Relaxed structures from a DFT study of Re on B's site in BN (P63/mmc)

They can include metastable forms and reference structures, such as a clean host or a free molecule. Learned potentials proposed many of the starting structures, and made any amorphous part.

A periodic cell (B47N48Re, charge -3, net moment 1 μB), relaxed in HSE06:
96
Lattice="3.7508 -6.4965 6.5286 -7.5016 0 6.5286 -5.001 -8.662 0" pbc="T T T"
Re -4.582 -6.979 0.931
B -1.292 -5.07 1.606
N -3.762 -3.588 1.63
N -1.272 -3.622 1.602
B -2.521 -2.883 1.61
B -0.015 -2.872 1.623
N -2.514 -1.445 1.607
B -1.258 -0.706 1.574
N -0.01 -1.437 1.686
B -3.745 -9.312 1.768
N -2.563 -5.811 1.788
B -2.498 -7.293 1.911
B -3.814 -5.018 1.914
N -3.589 -8.056 2.527
N -5.021 -5.591 2.52
B -3.762 -7.968 4.181
B -5.024 -5.781 4.179
N -5.029 -7.239 4.515
N -3.741 -5.055 4.646
N -3.761 -9.413 4.678
B -6.23 -7.926 4.7
N -2.492 -7.217 4.654
B -2.514 -5.789 4.744
N -6.278 -5.046 4.655
B -4.998 -10.106 4.794
N -6.258 -9.391 4.798
B -1.272 -7.935 4.806
N -7.51 -7.215 4.799
B -7.503 -5.769 4.77
B -6.259 -3.63 4.777
B -3.751 -3.637 4.774
N -5.004 -2.899 4.796
N -5.009 -11.556 4.915
B -7.501 -10.104 4.868
B -2.531 -10.111 4.88
N -8.754 -9.387 4.927
N -1.26 -9.383 4.865
B -8.755 -7.928 4.938
N 0.001 -7.216 4.906
B 0 -5.773 4.941
N -1.25 -5.058 4.897
B -1.253 -3.614 4.898
N -2.502 -2.893 4.873
B -5.007 -1.458 4.939
B -3.748 -12.256 5.019
N 1.254 -5.053 5.029
N -2.525 -11.535 5.093
N -9.989 -7.212 5.077
N -6.247 -0.751 5.068
B 2.493 -5.78 5.152
B -1.269 -12.232 5.476
N -2.528 -14.453 7.921
B -3.739 -13.729 8.116
N -6.249 -12.28 8.138
B -7.499 -11.562 8.103
N -10.002 -10.104 8.077
N -7.493 -10.122 8.089
N -4.996 -10.117 8.105
N -2.497 -10.109 8.081
B -8.747 -9.401 8.105
B -6.244 -9.397 8.08
B -3.74 -9.398 8.062
B -1.262 -9.376 8.114
N -8.733 -7.962 8.142
N -6.251 -7.949 8.058
N -3.757 -7.944 8.063
N -1.264 -7.932 8.096
B -7.509 -7.234 8.083
B -5.005 -7.224 8.053
B -2.513 -7.217 8.085
B -0.009 -7.218 8.127
N -7.531 -5.782 8.098
N -5.019 -5.776 8.083
N -2.517 -5.774 8.115
B -6.274 -5.052 8.087
B -3.767 -5.053 8.088
B -1.257 -5.061 8.15
N -6.267 -3.61 8.112
N -3.76 -3.611 8.086
B -5.013 -2.874 8.08
N -3.739 -12.283 8.227
B -4.979 -11.567 8.159
N -0.013 -5.779 8.158
B -2.437 -11.576 8.311
N -5.012 -11.543 11.4
B -5.006 -10.105 11.4
N -6.255 -9.376 11.412
N -3.756 -9.386 11.403
B -6.262 -12.269 11.537
B -7.513 -10.111 11.474
B -6.252 -7.936 11.455
B -3.735 -7.947 11.519
N -4.996 -7.216 11.534
N -7.496 -11.532 11.615
N -8.75 -13.718 11.872
B -7.475 -14.472 11.974

A periodic cell (B47N48Re, charge +3, net moment 1 μB), relaxed in HSE06:
96
Lattice="3.7508 -6.4965 6.5286 -7.5016 0 6.5286 -5.001 -8.662 0" pbc="T T T"
N -3.751 -3.595 1.546
B -2.492 -2.895 1.537
N -2.517 -1.461 1.526
B -2.411 -7.203 1.612
N -2.495 -5.775 1.582
B -3.693 -4.997 1.6
B -1.227 -5.049 1.569
N -1.248 -3.613 1.565
B 0.009 -2.916 1.595
N 0.005 -1.451 1.626
B -1.276 -0.802 1.566
B -3.709 -9.483 1.67
N -6.362 -7.999 1.655
N -3.633 -8.015 1.849
N -5.011 -5.636 1.848
Re -5.043 -7.239 2.656
N -5.001 -7.218 4.739
B -3.745 -12.276 4.906
N -4.999 -11.551 4.911
N -2.497 -11.55 4.921
B -7.516 -10.113 4.912
B -5 -10.123 4.933
B -2.485 -10.117 4.926
N -8.753 -9.383 4.899
N -6.251 -9.386 4.918
N -3.749 -9.388 4.937
N -1.247 -9.385 4.908
B -6.305 -7.969 4.936
B -3.693 -7.97 4.946
B -8.77 -7.945 4.908
B -1.232 -7.947 4.915
N -7.506 -7.215 4.916
N -2.494 -7.215 4.935
N 0.003 -7.22 4.89
B -7.518 -5.763 4.925
B -2.485 -5.764 4.935
B 0.006 -5.777 4.894
B -5.001 -5.708 4.945
N -1.247 -5.051 4.904
N 1.251 -5.053 4.902
N -6.255 -5.048 4.932
N -3.747 -5.048 4.938
B -6.256 -3.589 4.918
B -3.752 -3.592 4.924
B -1.252 -3.608 4.907
N -5.002 -2.885 4.906
N -2.502 -2.885 4.905
B -5.007 -1.44 4.894
B -3.846 -13.694 8.104
N -6.259 -12.27 8.14
B -7.506 -11.551 8.148
B -5.034 -11.529 8.14
N -9.978 -10.141 8.138
N -7.5 -10.108 8.14
N -5.007 -10.097 8.136
N -2.521 -10.068 8.122
B -8.733 -9.4 8.133
B -6.256 -9.381 8.138
B -3.776 -9.353 8.124
B -1.259 -9.362 8.1
N -8.724 -7.947 8.107
N -6.245 -7.94 8.116
N -3.76 -7.925 8.113
N -1.256 -7.936 8.098
B -7.474 -7.214 8.117
B -5.005 -7.208 8.141
B -2.51 -7.212 8.122
B -0.018 -7.221 8.071
N -7.498 -5.777 8.117
N -5.006 -5.773 8.136
N -2.513 -5.778 8.133
N -0.036 -5.776 8.078
B -6.248 -5.057 8.14
B -3.756 -5.058 8.149
B -1.285 -5.046 8.119
N -6.248 -3.616 8.141
N -3.744 -3.622 8.148
B -4.986 -2.923 8.14
N -3.762 -12.261 8.161
B -2.573 -11.466 8.195
B -7.507 -14.438 11.419
N -8.751 -13.716 11.431
N -6.254 -13.716 11.436
B -8.748 -12.277 11.427
B -6.256 -12.273 11.425
N -7.5 -11.551 11.432
N -5.003 -11.547 11.43
B -7.495 -10.109 11.418
B -5.002 -10.1 11.418
N -6.25 -9.384 11.41
N -3.751 -9.38 11.425
B -6.246 -7.941 11.407
B -3.753 -7.936 11.413
N -5 -7.217 11.417
N -2.501 -7.218 11.425
B -4.999 -5.775 11.416

A periodic cell (B47N48Re, charge +3, net moment 1 μB), relaxed in DD-RSH-CAM:
96
Lattice="3.7508 -6.4965 6.5286 -7.5016 0 6.5286 -5.001 -8.662 0" pbc="T T T"
B -2.491 -2.894 1.55
N -2.517 -1.461 1.541
N -6.362 -7.998 1.648
B -2.403 -7.201 1.614
N -2.494 -5.775 1.588
B -3.69 -4.991 1.597
B -1.225 -5.049 1.576
N -3.748 -3.593 1.556
N -1.248 -3.613 1.575
B 0.009 -2.918 1.601
N 0.004 -1.453 1.63
B -1.277 -0.804 1.569
B -3.707 -9.493 1.671
N -3.628 -8.019 1.846
N -5.013 -5.632 1.83
Re -5.04 -7.237 2.614
N -5.002 -7.219 4.687
B -3.747 -12.275 4.909
N -2.497 -11.552 4.923
N -5 -11.549 4.913
B -7.517 -10.113 4.912
B -5 -10.121 4.925
B -2.483 -10.119 4.923
N -8.754 -9.383 4.903
N -6.253 -9.386 4.907
N -3.747 -9.388 4.922
N -1.246 -9.386 4.911
B -6.307 -7.971 4.913
B -3.69 -7.972 4.921
B -8.771 -7.946 4.908
B -1.229 -7.947 4.915
N -7.505 -7.217 4.904
N -2.494 -7.218 4.921
N 0.004 -7.219 4.9
B -7.516 -5.765 4.917
B -2.487 -5.766 4.927
B 0.005 -5.776 4.902
B -5 -5.706 4.919
N -1.25 -5.052 4.907
N 1.25 -5.052 4.91
N -6.253 -5.048 4.914
N -3.748 -5.048 4.921
B -6.256 -3.588 4.915
B -3.752 -3.591 4.921
B -1.251 -3.608 4.911
N -5.002 -2.884 4.907
N -2.502 -2.885 4.908
B -5.008 -1.439 4.9
B -3.85 -13.694 8.11
N -6.261 -12.269 8.142
B -7.508 -11.553 8.146
B -5.036 -11.53 8.147
N -9.977 -10.143 8.143
N -7.499 -10.109 8.141
N -5.01 -10.097 8.139
N -2.524 -10.064 8.127
B -8.73 -9.402 8.136
B -6.256 -9.379 8.138
B -3.78 -9.351 8.127
B -1.259 -9.361 8.107
N -8.722 -7.947 8.113
N -6.244 -7.939 8.116
N -3.76 -7.925 8.114
N -1.258 -7.936 8.104
B -7.472 -7.214 8.119
B -5.003 -7.208 8.139
B -2.511 -7.21 8.123
B -0.02 -7.221 8.082
N -7.497 -5.777 8.118
N -5.006 -5.774 8.13
N -2.513 -5.777 8.13
N -0.038 -5.776 8.09
B -6.247 -5.058 8.137
B -3.756 -5.059 8.143
B -1.286 -5.046 8.122
N -6.248 -3.618 8.141
N -3.746 -3.623 8.143
B -4.986 -2.925 8.139
N -3.763 -12.261 8.168
B -2.579 -11.459 8.193
B -7.507 -14.437 11.424
N -8.752 -13.715 11.435
N -6.254 -13.716 11.441
B -8.748 -12.276 11.43
B -6.254 -12.272 11.431
N -7.499 -11.551 11.44
N -5 -11.549 11.433
B -7.494 -10.109 11.426
B -5.001 -10.101 11.425
N -6.249 -9.384 11.421
N -3.751 -9.38 11.431
B -6.246 -7.941 11.419
B -3.753 -7.936 11.422
N -5 -7.217 11.428
N -2.502 -7.217 11.433
B -5 -5.775 11.425

A periodic cell (B47N48Re, charge +2, net moment 2 μB), relaxed in DD-RSH-CAM:
96
Lattice="3.7508 -6.4965 6.5286 -7.5016 0 6.5286 -5.001 -8.662 0" pbc="T T T"
N -3.748 -3.588 1.536
B -2.497 -2.891 1.538
N -2.518 -1.46 1.534
B -3.715 -9.456 1.626
B -2.423 -7.216 1.626
N -2.498 -5.776 1.625
B -3.714 -4.999 1.61
B -1.236 -5.05 1.597
N -1.249 -3.611 1.579
B 0.004 -2.904 1.598
N 0.001 -1.449 1.625
B -1.279 -0.783 1.606
N -6.374 -8.004 1.757
N -3.63 -8.012 1.773
N -5.009 -5.637 1.762
Re -5.005 -7.224 2.7
N -5.001 -7.218 4.795
B -3.747 -12.275 4.9
N -2.498 -11.552 4.903
N -5.001 -11.549 4.913
B -7.516 -10.112 4.92
B -5.001 -10.12 4.942
B -2.485 -10.118 4.915
N -8.754 -9.383 4.902
N -6.253 -9.387 4.943
N -3.747 -9.388 4.941
N -1.246 -9.386 4.894
B -8.77 -7.945 4.916
B -1.232 -7.947 4.906
N -7.506 -7.217 4.941
N -2.495 -7.218 4.936
N 0.003 -7.219 4.884
B -7.515 -5.766 4.937
B -2.488 -5.768 4.938
B 0.005 -5.776 4.892
N -1.25 -5.052 4.907
N 1.251 -5.053 4.892
N -6.254 -5.048 4.937
N -3.749 -5.049 4.94
B -6.256 -3.591 4.91
B -3.752 -3.593 4.919
B -1.251 -3.608 4.91
N -5.002 -2.885 4.898
N -2.502 -2.886 4.908
B -5.008 -1.44 4.889
B -6.301 -7.967 4.965
B -3.701 -7.969 4.963
B -5.002 -5.718 4.963
B -3.834 -13.706 8.146
N -6.259 -12.27 8.132
B -7.505 -11.552 8.133
B -5.023 -11.539 8.137
B -2.552 -11.484 8.148
N -9.98 -10.137 8.101
N -7.497 -10.11 8.126
N -5.007 -10.101 8.124
N -2.521 -10.072 8.084
B -8.734 -9.396 8.111
B -6.253 -9.383 8.126
B -3.772 -9.361 8.104
B -1.258 -9.367 8.078
N -8.716 -7.947 8.099
N -6.241 -7.94 8.108
N -3.759 -7.927 8.099
N -1.26 -7.935 8.086
B -7.476 -7.216 8.113
B -5.003 -7.21 8.128
B -2.509 -7.213 8.106
B -0.018 -7.221 8.077
N -7.5 -5.776 8.126
N -5.008 -5.772 8.12
N -2.516 -5.776 8.116
N -0.041 -5.776 8.086
B -6.253 -5.053 8.133
B -3.758 -5.057 8.131
B -1.283 -5.048 8.11
N -6.251 -3.614 8.131
N -3.747 -3.62 8.129
B -4.99 -2.914 8.119
N -3.763 -12.266 8.162
B -7.507 -14.437 11.41
N -8.752 -13.715 11.411
N -6.254 -13.715 11.429
B -8.748 -12.276 11.413
B -6.254 -12.272 11.422
N -7.5 -11.551 11.418
N -5.001 -11.549 11.432
B -7.495 -10.109 11.409
B -5.001 -10.102 11.414
N -6.249 -9.384 11.402
N -3.751 -9.381 11.415
B -6.247 -7.941 11.402
B -3.753 -7.936 11.404
N -5 -7.217 11.404
N -2.502 -7.217 11.412
B -4.999 -5.775 11.406

A periodic cell (B47N48Re, charge +1, net moment 1 μB), relaxed in DD-RSH-CAM:
96
Lattice="3.7508 -6.4965 6.5286 -7.5016 0 6.5286 -5.001 -8.662 0" pbc="T T T"
N -6.362 -8 1.536
N -3.628 -8.022 1.458
B -3.708 -9.443 1.613
B -2.446 -7.227 1.632
N -2.499 -5.777 1.642
B -3.733 -5.014 1.643
N 0.005 -1.45 1.624
B -1.246 -5.055 1.674
N -3.746 -3.589 1.736
N -1.248 -3.613 1.69
B -2.498 -2.89 1.734
B 0.003 -2.898 1.662
N -2.515 -1.459 1.742
B -1.275 -0.761 1.657
B -3.763 -12.265 4.844
N -2.504 -11.544 4.818
N -5.002 -11.548 4.881
B -7.496 -10.109 4.906
B -5.002 -10.103 4.889
B -2.505 -10.091 4.859
N -8.749 -9.386 4.891
N -6.25 -9.384 4.901
N -3.752 -9.381 4.883
N -1.251 -9.382 4.882
B -8.736 -7.947 4.867
B -6.246 -7.941 4.897
B -3.754 -7.936 4.9
B -1.255 -7.937 4.901
N -7.498 -7.219 4.886
N -5.001 -7.218 4.906
N -2.501 -7.218 4.905
N -0.001 -7.218 4.904
B -7.497 -5.776 4.885
B -5.001 -5.777 4.907
B -2.504 -5.776 4.912
B -0.013 -5.777 4.893
N -6.251 -5.054 4.897
N -3.752 -5.054 4.914
N -1.253 -5.054 4.909
N 1.245 -5.051 4.86
B -6.249 -3.614 4.892
B -3.748 -3.613 4.914
B -1.253 -3.611 4.905
N -4.999 -2.891 4.903
N -2.499 -2.889 4.918
B -4.989 -1.455 4.874
Re -1.266 -13.727 6.998
N -1.261 -12.129 7.98
N -3.756 -12.263 8.139
B -2.531 -11.486 8.139
B -3.805 -13.713 8.171
N -6.253 -12.271 8.188
B -7.497 -11.552 8.189
B -5.009 -11.541 8.173
N -9.973 -10.143 8.223
N -7.492 -10.111 8.193
N -5.002 -10.1 8.187
N -2.52 -10.066 8.236
B -8.733 -9.395 8.21
B -6.247 -9.382 8.189
B -3.766 -9.359 8.212
B -1.254 -9.37 8.246
N -8.716 -7.948 8.226
N -6.239 -7.941 8.198
N -3.756 -7.925 8.206
N -1.255 -7.935 8.239
B -7.479 -7.22 8.211
B -5.001 -7.211 8.193
B -2.504 -7.216 8.214
N -7.5 -5.777 8.201
N -5.006 -5.772 8.197
N -2.512 -5.776 8.212
N -0.034 -5.774 8.245
B -6.255 -5.054 8.192
B -3.756 -5.059 8.188
B -1.271 -5.05 8.213
N -6.248 -3.614 8.192
N -3.742 -3.623 8.204
B -4.988 -2.913 8.206
B -0.011 -7.219 8.252
B -7.459 -14.461 11.317
B -8.752 -12.223 11.312
N -7.498 -11.544 11.348
N -8.748 -13.712 11.405
N -6.244 -13.715 11.353
B -6.241 -12.266 11.357
N -5 -11.549 11.397
B -7.503 -10.092 11.391
B -5.002 -10.106 11.406
N -6.252 -9.383 11.413
N -3.751 -9.385 11.406
B -3.751 -7.953 11.374
B -6.261 -7.945 11.414
N -5.002 -7.224 11.388
N -2.497 -7.225 11.357
B -5.036 -5.795 11.372

A periodic cell (B47N48Re), relaxed in DD-RSH-CAM:
96
Lattice="3.7508 -6.4965 6.5286 -7.5016 0 6.5286 -5.001 -8.662 0" pbc="T T T"
N -3.611 -8.021 1.395
B -3.713 -9.425 1.581
B -2.447 -7.231 1.584
N -2.495 -5.774 1.601
B -3.738 -5.009 1.599
N 0.002 -1.45 1.596
B -1.281 -0.754 1.595
B -1.247 -5.055 1.664
N -1.247 -3.611 1.694
B -2.499 -2.888 1.747
B 0.003 -2.889 1.66
N -2.521 -1.459 1.749
N -3.747 -3.584 1.753
B -3.764 -12.264 4.849
N -2.511 -11.543 4.847
N 1.239 -5.047 4.849
N -5.007 -11.545 4.881
B -7.501 -10.105 4.915
B -5.003 -10.101 4.894
B -2.506 -10.098 4.885
N -8.752 -9.384 4.914
N -6.252 -9.383 4.909
N -3.753 -9.38 4.897
N -1.251 -9.385 4.908
B -8.742 -7.941 4.889
B -6.248 -7.94 4.902
B -3.752 -7.937 4.904
B -1.251 -7.94 4.913
N -7.497 -7.217 4.896
N -5 -7.219 4.908
N -2.499 -7.22 4.913
N 0 -7.218 4.911
B -7.495 -5.775 4.889
B -4.998 -5.778 4.908
B -2.503 -5.777 4.914
B -0.009 -5.775 4.892
N -6.247 -5.055 4.903
N -3.75 -5.054 4.918
N -1.254 -5.053 4.909
B -6.248 -3.615 4.901
B -3.749 -3.612 4.921
B -1.255 -3.609 4.904
N -5 -2.892 4.919
N -2.501 -2.887 4.923
B -4.996 -1.451 4.902
Re -1.248 -13.713 6.87
N -2.637 -14.513 7.919
N -1.252 -12.113 7.92
B -3.801 -13.723 8.107
N -3.759 -12.267 8.109
B -2.518 -11.5 8.11
N -6.254 -12.272 8.197
B -7.497 -11.554 8.203
B -5.003 -11.548 8.175
N -9.973 -10.137 8.229
N -7.489 -10.113 8.209
N -5.001 -10.104 8.2
N -2.518 -10.071 8.249
B -8.732 -9.395 8.222
B -6.245 -9.385 8.207
B -3.762 -9.366 8.228
N -8.711 -7.95 8.233
N -6.24 -7.942 8.212
N -3.757 -7.929 8.222
B -7.481 -7.219 8.22
B -5.001 -7.214 8.207
B -2.507 -7.215 8.231
N -7.496 -5.775 8.203
N -5.003 -5.774 8.2
N -2.514 -5.776 8.216
N -0.038 -5.777 8.244
B -6.252 -5.053 8.2
B -3.755 -5.056 8.2
B -1.271 -5.052 8.223
N -6.248 -3.614 8.197
N -3.744 -3.619 8.206
B -4.991 -2.906 8.214
B -1.256 -9.371 8.264
N -1.261 -7.934 8.259
B -0.014 -7.22 8.261
N -8.752 -13.715 11.258
B -7.478 -14.45 11.376
N -6.24 -13.71 11.382
B -6.24 -12.266 11.378
B -8.753 -12.244 11.368
N -7.492 -11.543 11.378
N -4.995 -11.549 11.403
B -7.5 -10.1 11.419
B -4.999 -10.107 11.415
N -6.249 -9.385 11.429
N -3.749 -9.389 11.414
B -3.75 -7.953 11.388
B -6.256 -7.945 11.422
N -5.001 -7.23 11.384
N -2.499 -7.231 11.39
B -5.025 -5.788 11.371

A periodic cell (B47N48Re, charge -2), relaxed in DD-RSH-CAM:
96
Lattice="3.7508 -6.4965 6.5286 -7.5016 0 6.5286 -5.001 -8.662 0" pbc="T T T"
N -6.329 -7.985 1.531
N -3.672 -7.988 1.539
N -5.003 -5.68 1.522
B -3.726 -9.38 1.637
B -2.494 -7.242 1.633
N -2.497 -5.774 1.616
B -3.769 -5.039 1.645
N 0.002 -1.449 1.617
B -1.27 -0.713 1.649
B -1.26 -5.056 1.65
N -1.25 -3.61 1.679
B -2.505 -2.885 1.739
B -0.001 -2.878 1.651
N -3.749 -3.59 1.76
N -2.515 -1.455 1.758
B -3.764 -12.263 4.841
N -2.527 -11.529 4.846
N 1.218 -5.041 4.845
N -5.016 -11.54 4.857
B -7.506 -10.102 4.899
B -5.007 -10.099 4.872
B -2.51 -10.104 4.868
N -8.75 -9.385 4.902
N -6.255 -9.38 4.894
N -3.759 -9.376 4.879
N -1.251 -9.382 4.894
B -8.745 -7.933 4.869
B -6.246 -7.937 4.876
B -3.754 -7.937 4.881
B -1.249 -7.942 4.898
N -7.49 -7.216 4.874
N -4.999 -7.217 4.907
N -2.501 -7.218 4.902
N -0.002 -7.219 4.895
B -7.493 -5.776 4.86
B -4.998 -5.78 4.882
B -2.503 -5.777 4.895
B -0.006 -5.769 4.874
N -6.244 -5.057 4.881
N -3.751 -5.055 4.903
N -1.261 -5.05 4.885
B -6.247 -3.616 4.873
B -3.751 -3.614 4.899
B -1.257 -3.606 4.881
N -4.997 -2.898 4.893
N -2.505 -2.886 4.906
B -5.004 -1.451 4.882
Re -1.249 -13.707 6.704
N -3.755 -12.269 8.127
B -3.756 -13.737 8.16
N -6.251 -12.273 8.185
B -7.496 -11.555 8.197
B -4.991 -11.556 8.166
B -2.486 -11.532 8.159
N -9.98 -10.129 8.243
N -7.491 -10.112 8.194
N -5 -10.105 8.184
B -8.742 -9.39 8.225
B -6.245 -9.387 8.189
B -3.753 -9.375 8.219
N -8.723 -7.948 8.239
N -6.243 -7.942 8.188
N -3.756 -7.932 8.204
B -7.492 -7.221 8.206
B -5 -7.214 8.192
B -2.504 -7.215 8.225
N -7.499 -5.776 8.182
N -5.004 -5.774 8.179
N -2.509 -5.775 8.2
B -6.254 -5.051 8.187
B -3.753 -5.056 8.198
B -1.259 -5.056 8.222
N -6.249 -3.612 8.184
N -3.745 -3.617 8.189
B -4.993 -2.896 8.215
N -2.513 -10.08 8.26
B -1.254 -9.377 8.267
N -1.259 -7.935 8.252
B -0.006 -7.218 8.265
N -0.027 -5.777 8.255
N -8.752 -13.716 11.229
N -6.219 -13.705 11.375
B -6.24 -12.267 11.365
N -7.478 -11.532 11.371
N -4.986 -11.548 11.369
B -7.495 -10.109 11.394
B -4.996 -10.109 11.38
N -6.246 -9.387 11.388
N -3.745 -9.397 11.381
B -3.749 -7.953 11.376
B -6.246 -7.946 11.397
N -2.493 -7.25 11.383
N -5.004 -7.249 11.377
B -7.482 -14.447 11.537
B -8.753 -12.252 11.532
B -5.02 -5.784 11.534

A periodic cell (B47N48Re, charge -3, net moment 1 μB), relaxed in DD-RSH-CAM:
96
Lattice="3.7508 -6.4965 6.5286 -7.5016 0 6.5286 -5.001 -8.662 0" pbc="T T T"
Re -4.573 -6.979 0.918
B -1.287 -5.069 1.622
N -3.762 -3.585 1.648
N -1.269 -3.622 1.609
B -2.519 -2.884 1.62
B -0.012 -2.873 1.629
N -2.518 -1.447 1.608
B -1.261 -0.709 1.574
N -0.01 -1.439 1.693
B -3.741 -9.326 1.787
N -2.556 -5.809 1.804
B -2.49 -7.291 1.927
B -3.807 -5.013 1.928
N -3.584 -8.06 2.514
N -5.02 -5.583 2.507
B -3.764 -7.968 4.173
B -5.025 -5.782 4.169
N -5.028 -7.238 4.508
N -2.491 -7.217 4.647
N -3.741 -5.054 4.637
N -3.76 -9.413 4.672
B -6.228 -7.925 4.694
B -2.514 -5.788 4.734
N -6.277 -5.047 4.651
B -4.997 -10.105 4.786
N -6.258 -9.39 4.79
B -1.273 -7.935 4.805
N -7.507 -7.215 4.794
B -7.501 -5.769 4.768
B -6.26 -3.631 4.779
B -3.751 -3.638 4.769
N -5.004 -2.899 4.796
N -5.009 -11.556 4.906
B -7.501 -10.104 4.861
B -2.53 -10.111 4.871
N -8.754 -9.387 4.921
N -1.258 -9.383 4.865
B -8.753 -7.927 4.93
N 0.001 -7.215 4.909
B -0.002 -5.773 4.937
N -1.25 -5.056 4.887
B -1.253 -3.613 4.888
N -2.503 -2.893 4.864
B -5.008 -1.458 4.932
B -3.748 -12.256 5.006
N 1.252 -5.053 5.024
N -2.526 -11.535 5.075
B 2.492 -5.78 5.139
B -1.271 -12.235 5.458
N -2.542 -14.46 7.918
B -3.744 -13.728 8.112
N -6.251 -12.28 8.131
B -7.5 -11.562 8.102
N -9.999 -10.108 8.092
N -7.492 -10.122 8.095
N -4.997 -10.115 8.112
N -2.498 -10.105 8.101
B -8.746 -9.403 8.119
B -6.244 -9.397 8.088
B -3.741 -9.396 8.075
B -1.263 -9.373 8.129
N -6.251 -7.949 8.071
N -3.759 -7.945 8.074
N -1.268 -7.93 8.102
B -7.507 -7.233 8.097
B -5.005 -7.224 8.062
B -2.516 -7.216 8.089
B -0.013 -7.218 8.126
N -7.527 -5.782 8.108
N -5.017 -5.778 8.089
N -2.518 -5.773 8.11
N -0.018 -5.779 8.15
B -6.271 -5.053 8.094
B -3.767 -5.052 8.087
B -1.259 -5.06 8.143
N -6.265 -3.612 8.117
N -3.759 -3.611 8.084
B -5.012 -2.876 8.087
N -3.743 -12.281 8.229
B -4.982 -11.566 8.158
N -8.731 -7.962 8.16
B -2.446 -11.569 8.326
N -5.01 -11.545 11.404
B -5.006 -10.106 11.409
N -6.253 -9.376 11.424
N -3.756 -9.387 11.409
B -6.261 -12.27 11.53
B -7.511 -10.112 11.475
B -6.253 -7.936 11.463
B -3.736 -7.947 11.518
N -4.997 -7.217 11.538
N -6.238 -13.71 11.594
N -7.496 -11.533 11.605
N -2.497 -7.248 11.586
N -8.752 -13.717 11.845
B -7.479 -14.47 11.957

A periodic cell (B47N48Re, charge -4), relaxed in DD-RSH-CAM:
96
Lattice="3.7508 -6.4965 6.5286 -7.5016 0 6.5286 -5.001 -8.662 0" pbc="T T T"
Re -4.557 -6.975 0.917
B -1.287 -5.066 1.631
N -3.766 -3.592 1.613
N -1.267 -3.616 1.611
B -2.526 -2.888 1.613
B -0.014 -2.863 1.629
N -2.527 -1.453 1.619
B -1.271 -0.702 1.581
N -0.012 -1.433 1.687
B -3.749 -9.294 1.76
N -2.54 -5.798 1.804
B -2.523 -7.291 1.876
B -3.823 -5.04 1.88
N -3.578 -8.058 2.55
N -5.017 -5.58 2.539
B -3.763 -7.973 4.159
B -5.028 -5.78 4.151
N -5.03 -7.24 4.51
N -3.742 -5.055 4.646
N -3.764 -9.418 4.681
B -6.228 -7.924 4.687
N -2.492 -7.218 4.661
B -2.517 -5.791 4.739
N -6.28 -5.044 4.654
B -4.999 -10.109 4.792
N -6.26 -9.392 4.792
B -1.275 -7.936 4.809
N -7.508 -7.214 4.78
B -7.503 -5.768 4.758
B -6.261 -3.631 4.781
B -3.752 -3.639 4.77
N -5.005 -2.899 4.8
N -5.01 -11.559 4.915
B -7.503 -10.104 4.861
B -2.533 -10.117 4.88
N -8.754 -9.387 4.919
N -1.261 -9.384 4.863
B -8.758 -7.922 4.911
N 0 -7.217 4.916
B -0.002 -5.774 4.95
N -1.251 -5.059 4.895
B -1.254 -3.616 4.894
N -2.503 -2.894 4.868
B -5.011 -1.454 4.945
B -3.745 -12.259 5.024
N 1.249 -5.056 5.039
N -2.524 -11.537 5.095
N -6.245 -0.748 5.089
B 2.497 -5.777 5.16
B -1.253 -12.244 5.485
N -2.551 -14.467 7.93
B -3.74 -13.742 8.117
N -6.249 -12.28 8.133
B -7.496 -11.559 8.105
N -10 -10.1 8.078
N -7.49 -10.119 8.092
N -4.994 -10.117 8.11
N -2.496 -10.112 8.079
B -8.746 -9.395 8.101
B -6.24 -9.397 8.088
B -3.735 -9.402 8.071
B -1.262 -9.381 8.109
N -8.732 -7.96 8.129
N -6.249 -7.948 8.075
N -3.758 -7.946 8.079
N -1.271 -7.934 8.103
B -7.51 -7.232 8.092
B -5.004 -7.223 8.069
B -2.515 -7.218 8.095
B -0.017 -7.221 8.135
N -7.521 -5.778 8.113
N -5.016 -5.775 8.098
N -2.52 -5.773 8.117
B -6.27 -5.048 8.1
B -3.765 -5.049 8.095
N -6.263 -3.606 8.12
N -3.757 -3.608 8.089
B -5.011 -2.866 8.088
N -3.74 -12.289 8.218
B -4.973 -11.571 8.155
N -0.025 -5.785 8.162
B -1.259 -5.062 8.151
B -2.424 -11.592 8.296
N -5.008 -11.539 11.384
B -5.005 -10.103 11.4
N -6.254 -9.375 11.414
N -3.755 -9.384 11.413
B -6.26 -12.269 11.501
B -7.512 -10.116 11.458
B -6.251 -7.937 11.471
B -3.733 -7.941 11.539
N -6.233 -13.704 11.556
N -7.492 -11.532 11.568
N -5 -7.219 11.554
N -8.762 -13.722 11.85
B -7.472 -14.446 12.013
